Hf2GeSiO8 (C2/m)

This crystal was built from Sn2GeSiO8 (C2/m; itself made from SnO2 by substitution) by replacing Sn by Hf.

Method
We optimised the atoms and lattice with plane-wave PBE in VASP, keeping the symmetry. For comparison we relaxed it with the machine-learned potential PET-MAD-S 1.6.

Computing times, on virtual CPUs of a shared server
Method | k-points | One run
PBE (VASP) | 6×6×6 | 3.4 min on 2 CPUs
PET-MAD-S 1.6 | n/a | under 1 s on 1 CPU
One run is the wall time to compute the 12-atom cell from scratch, at fixed geometry with those k-points, plus any analysis of its bands, orbitals and charges, which differs between methods.

Structure
The crystal is monoclinic (C2/m). Its primitive cell in POSCAR format:
Hf2GeSiO8
1.0
4.6205 -3.024 -0.0518
4.6205 3.024 -0.0518
-0.052 0 4.6364
O Si Ge Hf
8 1 1 2
Direct
0.3559 0.8263 0.8192
0.6441 0.1737 0.1808
0.859 0.859 0.7037
0.6436 0.6436 0.2786
0.8263 0.3559 0.8192
0.1737 0.6441 0.1808
0.3564 0.3564 0.7214
0.141 0.141 0.2963
0.5 0.5 0
0 0 0
0.5 0 0.5
0 0.5 0.5

Hf has 6 O at 2.04 to 2.11 Å; Si has 6 O at 1.83 to 1.86 Å; Ge has 6 O at 1.87 to 2.00 Å.

Properties
Property | PBE | PET-MAD-S 1.6
Band gap (eV) | 1.55 | n/a
Formation energy (eV/atom) | −2.716 | n/a
Volume per atom (Å³) | 10.80 | 10.50
Bulk modulus (GPa) | n/a | 248
Harmonic-mean electron mass (m_e) | 0.390 | n/a
Harmonic-mean hole mass (m_e) | 1.78 | n/a

In PBE the gap is direct; the valence edge is mainly O p; the conduction edge is mainly Hf d and Ge s.

Stability
At 0 K, PET-MAD-S 1.6 finds no imaginary vibration at the zone centre.